Relaxed structures: Mg2AsBr

Biaxial strain was applied to Mg2AsBr in the (10-10) plane. Positive strain is tensile. Indices refer to the conventional cell of the ordered crystal (R-3m). The atoms and the rest of the lattice relaxed, so that the only stress is the imposed one.

Mg2AsBr (R-3m), -1% biaxial strain in the (10-10) plane, relaxed in PBE (VASP):
{"group": "C2/m", "cell": {"a": 7.083, "b": 4.007, "c": 6.993, "beta": 111.43}, "sites": [["As", "2a", 0, 0, 0], ["Br", "2d", 0, 0.5, 0.5], ["Mg", "4i", 0.2375, 0.5, 0.1896]]}

Mg2AsBr (R-3m), -0.5% biaxial strain in the (10-10) plane, relaxed in PBE (VASP):
{"group": "C2/m", "cell": {"a": 7.049, "b": 4.028, "c": 6.993, "beta": 110.65}, "sites": [["As", "2a", 0, 0, 0], ["Br", "2d", 0, 0.5, 0.5], ["Mg", "4i", 0.2342, 0.5, 0.1893]]}

Mg2AsBr (R-3m), +0.5% biaxial strain in the (10-10) plane, relaxed in PBE (VASP):
{"group": "C2/m", "cell": {"a": 6.971, "b": 4.068, "c": 6.955, "beta": 108.14}, "sites": [["As", "2a", 0, 0, 0], ["Br", "2d", 0, 0.5, 0.5], ["Mg", "4i", 0.2239, 0.5, 0.1886]]}

Mg2AsBr (R-3m), +1% biaxial strain in the (10-10) plane, relaxed in PBE (VASP):
{"group": "C2/m", "cell": {"a": 6.94, "b": 4.088, "c": 6.923, "beta": 106.53}, "sites": [["As", "2a", 0, 0, 0], ["Br", "2d", 0, 0.5, 0.5], ["Mg", "4i", 0.2174, 0.5, 0.1879]]}

Mg2AsBr (R-3m), +1% biaxial strain in the (10-10) plane, other dimensions held, relaxed in PBE (VASP):
{"group": "C2/m", "cell": {"a": 7.011, "b": 4.088, "c": 7.042, "beta": 109.38}, "sites": [["As", "2a", 0, 0, 0], ["Br", "2d", 0, 0.5, 0.5], ["Mg", "4i", 0.2281, 0.5, 0.1876]]}
